Triclinic ZrS2Br2 from first principles

The starting structure is a calculated one from the Open Quantum Materials Database.

How was it computed?
The geometry is from r2SCAN+D3(BJ) (our DFT code, 500 eV cutoff) under symmetry constraints. Single-point runs followed with the hybrid HSE06+D3(BJ) (our DFT code). Values from rVV10 (our DFT code) follow a separate relaxation.

Computing times, on virtual CPUs of a shared AMD EPYC server
Method | k-points | One run
r2SCAN+D3(BJ) (our DFT code) | 4×4×4 | 55 s on 1 CPU
r2SCAN+D3(BJ) (VASP) | 4×4×4 | not given
rVV10 (our DFT code) | 4×4×4 | 42 s on 1 CPU
r2SCAN+D3(BJ)-ATM (our DFT code) | 4×4×4 | 37 s on 1 CPU
MGGAC (VASP) | 4×4×4 | not given
HISS (our DFT code) | 3×3×3 | 87 s on 1 CPU
HSE06+D3(BJ) (our DFT code) | 3×3×3 | 78 s on 1 CPU
One run is the wall time to compute the 10-atom cell from scratch, at fixed geometry with those k-points, plus any analysis of its bands, orbitals and charges, which differs between methods. Semilocal runs correct the energies, forces and stresses of HISS (our DFT code) and HSE06+D3(BJ) (our DFT code) for a coarse k-mesh, and a single run's time leaves them out.

The formation energy's elemental references include the Br2 molecule and the S8 molecule. The HSE06+D3(BJ) k-mesh is coarse, which can put its gap about 0.05 eV off.

Where are the atoms?
data_ZrS2Br2
_symmetry_space_group_name_H-M 'P-1'
_symmetry_Int_Tables_number 2
_cell_length_a 6.748
_cell_length_b 6.911
_cell_length_c 7.228
_cell_angle_alpha 66.93
_cell_angle_beta 67.97
_cell_angle_gamma 60.87
loop_
_atom_site_label
_atom_site_fract_x
_atom_site_fract_y
_atom_site_fract_z
S1 0.059 0.5847 0.693
S2 0.237 0.4658 0.1193
Br1 0.8184 0.0164 0.2455
Br2 0.4084 0.8413 0.2454
Zr1 0.1391 0.2185 0.0017

What does the calculation predict?
Band gap (eV): r2SCAN+D3(BJ) gives 1.64, HSE06+D3(BJ) gives 2.27, rVV10 gives 1.32
Formation energy (eV/atom): r2SCAN+D3(BJ) gives −1.539, rVV10 gives −1.424
Volume per atom (Å³): r2SCAN+D3(BJ) gives 26.37, rVV10 gives 26.55
Bulk modulus (GPa): rVV10 gives 24

In r2SCAN+D3(BJ) the gap is indirect; the valence edge is mainly S p; the conduction edge is mainly Zr d. The machine-learned potential PET-OMAD-S+D3(BJ) disagrees on the volume per atom, giving 23.71 Å³.

What is known of its stability?
At 0 K, rVV10 finds no imaginary vibration at the zone centre.